Trigonal Mn2Ta5NbS12 from first principles

Mn2Ta5NbS12 was built from CoTa3S6 (P6322) by replacing 16.7% of the Ta by Nb in an ordered pattern, then replacing Co by Mn.

Method
PBEsol: plane-wave DFT (VASP), gave the structure
MACE-MPA-0: machine-learned potential, relaxed for itself

Computing times, on virtual CPUs of a shared server
Method | k-points | One run
PBEsol (VASP) | 7×7×3 | 2.6 min on 8 CPUs
MACE-MPA-0 | n/a | under 1 s on 1 CPU
One run is the wall time to compute the 20-atom cell from scratch, at fixed geometry with those k-points, plus any analysis of its bands, orbitals and charges, which differs between methods.

The density of states is a broadened average over interpolated bands, and can be 20% or more from the value at the Fermi level itself. The properties listed below are for a state with no moment on Mn. The formation energy's elemental references include antiferromagnetic fcc Mn and the S8 molecule.

Structure
The crystal is trigonal (P321). Its primitive cell in extended XYZ format, in Å:
20
Lattice="5.6749 0 0 -2.8375 4.9146 0 0 0 11.4632" pbc="T T T"
S 3.764 3.255 7.303
S 0.974 1.632 7.303
S -0.926 1.653 1.572
S 0.926 1.659 4.16
S 3.775 0.028 7.303
S 1.869 3.286 1.572
S -1.864 3.283 4.16
S 1.911 3.262 9.892
S -0.943 4.891 1.572
S 4.707 1.629 9.892
S 0.937 4.887 4.16
S 1.894 0.024 9.892
Mn 2.837 1.638 8.597
Mn 0 3.276 2.866
Nb 0 0 5.732
Ta 0 0 0
Ta 2.837 1.638 0.045
Ta 0 3.276 5.779
Ta 0 3.276 11.418
Ta 2.837 1.638 5.685

Properties
Property | PBEsol | MACE-MPA-0
Formation energy (eV/atom) | −1.139 | −1.054
Volume per atom (Å³) | 15.99 | 17.88
Bulk modulus (GPa) | n/a | 47
Density of states within 0.4 eV of E_F (states/eV per atom) | 0.44 | n/a

It has no band gap in PBEsol.

Stability
At 0 K, MACE-MPA-0 finds no imaginary vibration in a supercell of 80 atoms.